Relaxed structures: Nb5W3

Films of Nb5W3 with (110) faces were cut to different thicknesses. Each has the bulk's composition, and bare surfaces. The in-plane lattice was held at the bulk's, and all atoms relaxed.

Nb5W3 (P4/mmm), relaxed in r2SCAN+SOC:
{"group": "P4/mmm", "cell": {"a": 3.238, "c": 13.051}, "sites": [["Nb", "1a", 0, 0, 0], ["Nb", "2g", 0, 0, 0.2453], ["Nb", "2h", 0.5, 0.5, 0.3779], ["W", "1b", 0, 0, 0.5], ["W", "2h", 0.5, 0.5, 0.1246]]}

The (110) surface of Nb5W3 (P4/mmm), 4.5 Å film, relaxed in r2SCAN:
16
Lattice="13.0429 0 0 0 4.58 0 0 0 15.273" pbc="T T F"
Nb 4.923 0 6.521
Nb 8.12 0 6.521
Nb 0 2.29 6.503
Nb 3.203 2.29 6.531
Nb 9.839 2.29 6.531
W 1.616 0 6.662
W 11.427 0 6.662
W 6.521 2.29 6.675
W 6.521 0 8.598
W 1.616 2.29 8.611
W 11.427 2.29 8.611
Nb 3.203 0 8.742
Nb 9.839 0 8.742
Nb 0 0 8.77
Nb 4.923 2.29 8.752
Nb 8.12 2.29 8.752

The (110) surface of Nb5W3 (P4/mmm), 4.5 Å film, relaxed in PBEsol:
16
Lattice="12.9394 0 0 0 4.5457 0 0 0 15.273" pbc="T T F"
Nb 4.88 0 6.531
Nb 8.059 0 6.531
Nb 0 2.273 6.517
Nb 3.185 2.273 6.54
Nb 9.754 2.273 6.54
W 1.607 0 6.659
W 11.333 0 6.659
W 6.47 2.273 6.67
W 6.47 0 8.603
W 1.607 2.273 8.613
W 11.333 2.273 8.613
Nb 3.185 0 8.733
Nb 9.754 0 8.733
Nb 4.88 2.273 8.742
Nb 8.059 2.273 8.742
Nb 0 0 8.756

The (110) surface of Nb5W3 (P4/mmm), 4.5 Å film, relaxed in r2SCAN+SOC:
16
Lattice="13.0503 0 0 0 4.5794 0 0 0 15.273" pbc="T T F"
Nb 4.918 0 6.521
Nb 8.132 0 6.521
Nb 0 2.29 6.479
Nb 3.212 2.29 6.524
Nb 9.838 2.29 6.524
W 1.617 0 6.676
W 11.434 0 6.676
W 6.525 2.29 6.681
W 6.525 0 8.592
W 1.617 2.29 8.597
W 11.434 2.29 8.597
Nb 3.212 0 8.749
Nb 9.838 0 8.749
Nb 0 0 8.794
Nb 4.918 2.29 8.752
Nb 8.132 2.29 8.752

The (110) surface of Nb5W3 (P4/mmm), 6.8 Å film, relaxed in r2SCAN:
24
Lattice="13.0429 0 0 0 4.58 0 0 0 17.5459" pbc="T T F"
Nb 4.948 0 6.508
Nb 8.095 0 6.508
Nb 0 2.29 6.518
Nb 3.161 2.29 6.479
Nb 9.882 2.29 6.479
W 1.617 0 6.57
W 11.426 0 6.57
W 6.521 2.29 6.583
Nb 0 0 8.773
Nb 3.21 0 8.773
W 6.521 0 8.773
Nb 9.833 0 8.773
W 1.638 2.29 8.773
Nb 4.919 2.29 8.773
Nb 8.124 2.29 8.773
W 11.405 2.29 8.773
W 1.617 0 10.976
Nb 4.948 0 11.038
Nb 8.095 0 11.038
W 11.426 0 10.976
Nb 0 2.29 11.028
W 6.521 2.29 10.963
Nb 3.161 2.29 11.067
Nb 9.882 2.29 11.067

The (110) surface of Nb5W3 (P4/mmm), 6.8 Å film, relaxed in PBEsol:
24
Lattice="12.9394 0 0 0 4.5457 0 0 0 17.5459" pbc="T T F"
Nb 4.9 0 6.52
Nb 8.04 0 6.52
Nb 0 2.273 6.53
Nb 3.152 2.273 6.498
Nb 9.788 2.273 6.498
W 1.606 0 6.587
W 11.333 0 6.587
W 6.47 2.273 6.596
Nb 0 0 8.773
Nb 3.197 0 8.773
W 6.47 0 8.773
Nb 9.743 0 8.773
W 1.624 2.273 8.773
Nb 4.873 2.273 8.773
Nb 8.066 2.273 8.773
W 11.316 2.273 8.773
W 6.47 2.273 10.95
W 1.606 0 10.959
Nb 4.9 0 11.026
Nb 8.04 0 11.026
W 11.333 0 10.959
Nb 0 2.273 11.016
Nb 3.152 2.273 11.048
Nb 9.788 2.273 11.048

The (110) surface of Nb5W3 (P4/mmm), 6.8 Å film, relaxed in r2SCAN+SOC:
24
Lattice="13.0503 0 0 0 4.5794 0 0 0 17.5459" pbc="T T F"
Nb 4.948 0 6.503
Nb 8.102 0 6.503
Nb 0 2.29 6.513
Nb 3.168 2.29 6.481
Nb 9.882 2.29 6.481
W 1.619 0 6.574
W 11.431 0 6.574
W 6.525 2.29 6.587
Nb 0 0 8.773
Nb 3.214 0 8.773
W 6.525 0 8.773
Nb 9.836 0 8.773
W 1.638 2.29 8.773
Nb 4.92 2.29 8.773
Nb 8.131 2.29 8.773
W 11.413 2.29 8.773
W 1.619 0 10.972
Nb 4.948 0 11.043
Nb 8.102 0 11.043
W 11.431 0 10.972
Nb 0 2.29 11.033
W 6.525 2.29 10.959
Nb 3.168 2.29 11.065
Nb 9.882 2.29 11.065

The (110) surface of Nb5W3 (P4/mmm), 9.1 Å film, relaxed in r2SCAN:
32
Lattice="13.0429 0 0 0 4.58 0 0 0 19.8189" pbc="T T F"
Nb 4.952 0 6.531
Nb 8.091 0 6.531
Nb 0 2.29 6.535
Nb 3.16 2.29 6.507
Nb 9.882 2.29 6.507
W 1.609 0 6.587
W 11.434 0 6.587
W 6.521 2.29 6.592
Nb 3.21 0 8.75
Nb 9.833 0 8.75
Nb 4.916 2.29 8.748
Nb 8.127 2.29 8.748
Nb 0 0 8.768
W 6.521 0 8.755
W 1.632 2.29 8.752
W 11.411 2.29 8.752
W 1.632 0 11.067
Nb 4.916 0 11.071
Nb 8.127 0 11.071
W 11.411 0 11.067
Nb 0 2.29 11.051
Nb 3.21 2.29 11.069
W 6.521 2.29 11.064
Nb 9.833 2.29 11.069
W 6.521 0 13.227
W 1.609 2.29 13.232
W 11.434 2.29 13.232
Nb 0 0 13.284
Nb 3.16 0 13.312
Nb 9.882 0 13.312
Nb 4.952 2.29 13.288
Nb 8.091 2.29 13.288

The (110) surface of Nb5W3 (P4/mmm), 9.1 Å film, relaxed in PBEsol:
32
Lattice="12.9394 0 0 0 4.5457 0 0 0 19.8189" pbc="T T F"
Nb 4.902 0 6.548
Nb 8.037 0 6.548
Nb 3.153 2.273 6.527
Nb 9.786 2.273 6.527
W 1.597 0 6.608
W 11.342 0 6.608
Nb 0 2.273 6.553
W 6.47 2.273 6.611
Nb 0 0 8.774
Nb 3.194 0 8.757
W 6.47 0 8.764
Nb 9.745 0 8.757
W 1.618 2.273 8.761
Nb 4.872 2.273 8.756
Nb 8.068 2.273 8.756
W 11.321 2.273 8.761
Nb 0 2.273 11.044
W 1.618 0 11.058
Nb 4.872 0 11.063
Nb 8.068 0 11.063
W 11.321 0 11.058
Nb 3.194 2.273 11.062
W 6.47 2.273 11.055
Nb 9.745 2.273 11.062
W 6.47 0 13.208
W 1.597 2.273 13.211
W 11.342 2.273 13.211
Nb 0 0 13.266
Nb 3.153 0 13.292
Nb 9.786 0 13.292
Nb 4.902 2.273 13.271
Nb 8.037 2.273 13.271

The (110) surface of Nb5W3 (P4/mmm), 9.1 Å film, relaxed in r2SCAN+SOC:
32
Lattice="13.0503 0 0 0 4.5794 0 0 0 19.8189" pbc="T T F"
Nb 4.953 0 6.528
Nb 8.097 0 6.528
Nb 0 2.29 6.531
Nb 3.164 2.29 6.506
Nb 9.886 2.29 6.506
W 1.611 0 6.59
W 11.439 0 6.59
W 6.525 2.29 6.596
Nb 4.918 2.29 8.75
Nb 8.132 2.29 8.75
Nb 0 0 8.77
Nb 3.213 0 8.75
W 6.525 0 8.754
Nb 9.837 0 8.75
W 1.632 2.29 8.752
W 11.418 2.29 8.752
Nb 0 2.29 11.049
W 1.632 0 11.067
Nb 4.918 0 11.069
Nb 8.132 0 11.069
W 11.418 0 11.067
Nb 3.213 2.29 11.069
W 6.525 2.29 11.065
Nb 9.837 2.29 11.069
W 6.525 0 13.223
W 1.611 2.29 13.229
W 11.439 2.29 13.229
Nb 0 0 13.288
Nb 3.164 0 13.313
Nb 9.886 0 13.313
Nb 4.953 2.29 13.291
Nb 8.097 2.29 13.291

The (110) surface of Nb5W3 (P4/mmm), 11.4 Å film, relaxed in r2SCAN:
40
Lattice="13.0429 0 0 0 4.58 0 0 0 22.0919" pbc="T T F"
Nb 4.956 0 6.505
Nb 8.087 0 6.505
Nb 0 2.29 6.518
Nb 3.154 2.29 6.476
Nb 9.889 2.29 6.476
W 1.609 0 6.571
W 11.433 0 6.571
W 6.521 2.29 6.568
Nb 3.211 0 8.744
W 6.521 0 8.742
Nb 9.832 0 8.744
W 1.629 2.29 8.745
Nb 4.918 2.29 8.745
Nb 8.125 2.29 8.745
W 11.414 2.29 8.745
Nb 0 0 8.771
W 1.637 0 11.046
Nb 4.933 0 11.046
Nb 8.11 0 11.046
W 11.406 0 11.046
Nb 0 2.29 11.046
Nb 3.196 2.29 11.046
W 6.521 2.29 11.046
Nb 9.847 2.29 11.046
Nb 0 0 13.321
Nb 3.211 0 13.348
W 6.521 0 13.35
Nb 9.832 0 13.348
W 1.629 2.29 13.347
Nb 4.918 2.29 13.347
Nb 8.125 2.29 13.347
W 11.414 2.29 13.347
W 1.609 0 15.521
W 11.433 0 15.521
W 6.521 2.29 15.524
Nb 4.956 0 15.587
Nb 8.087 0 15.587
Nb 0 2.29 15.574
Nb 3.154 2.29 15.616
Nb 9.889 2.29 15.616

The (110) surface of Nb5W3 (P4/mmm), 11.4 Å film, relaxed in PBEsol:
40
Lattice="12.9394 0 0 0 4.5457 0 0 0 22.0919" pbc="T T F"
Nb 4.905 0 6.533
Nb 8.034 0 6.533
Nb 0 2.273 6.549
Nb 3.149 2.273 6.507
Nb 9.791 2.273 6.507
W 1.601 0 6.6
W 11.339 0 6.6
W 6.47 2.273 6.598
Nb 0 0 8.784
Nb 3.195 0 8.759
W 6.47 0 8.761
Nb 9.744 0 8.759
W 1.616 2.273 8.762
Nb 4.872 2.273 8.758
Nb 8.067 2.273 8.758
W 11.323 2.273 8.762
W 1.624 0 11.046
Nb 4.89 0 11.046
Nb 8.049 0 11.046
W 11.315 0 11.046
Nb 0 2.273 11.046
Nb 3.177 2.273 11.046
W 6.47 2.273 11.046
Nb 9.762 2.273 11.046
Nb 0 0 13.308
Nb 3.195 0 13.332
W 6.47 0 13.331
Nb 9.744 0 13.332
W 1.616 2.273 13.33
Nb 4.872 2.273 13.334
Nb 8.067 2.273 13.334
W 11.323 2.273 13.33
W 1.601 0 15.491
W 11.339 0 15.491
Nb 0 2.273 15.543
W 6.47 2.273 15.494
Nb 4.905 0 15.559
Nb 8.034 0 15.559
Nb 3.149 2.273 15.585
Nb 9.791 2.273 15.585

The (110) surface of Nb5W3 (P4/mmm), 11.4 Å film, relaxed in r2SCAN+SOC:
40
Lattice="13.0503 0 0 0 4.5794 0 0 0 22.0919" pbc="T T F"
Nb 4.957 0 6.503
Nb 8.093 0 6.503
Nb 0 2.29 6.518
Nb 3.159 2.29 6.478
Nb 9.891 2.29 6.478
W 1.613 0 6.576
W 11.437 0 6.576
W 6.525 2.29 6.573
Nb 3.215 0 8.745
W 6.525 0 8.743
Nb 9.836 0 8.745
W 1.63 2.29 8.747
Nb 4.92 2.29 8.745
Nb 8.131 2.29 8.745
W 11.42 2.29 8.747
Nb 0 0 8.773
W 1.637 0 11.046
Nb 4.936 0 11.046
Nb 8.115 0 11.046
W 11.414 0 11.046
Nb 0 2.29 11.046
Nb 3.199 2.29 11.046
W 6.525 2.29 11.046
Nb 9.852 2.29 11.046
Nb 0 0 13.319
Nb 3.215 0 13.347
W 6.525 0 13.349
Nb 9.836 0 13.347
W 1.63 2.29 13.345
Nb 4.92 2.29 13.347
Nb 8.131 2.29 13.347
W 11.42 2.29 13.345
W 1.613 0 15.516
W 11.437 0 15.516
W 6.525 2.29 15.519
Nb 4.957 0 15.589
Nb 8.093 0 15.589
Nb 0 2.29 15.574
Nb 3.159 2.29 15.614
Nb 9.891 2.29 15.614
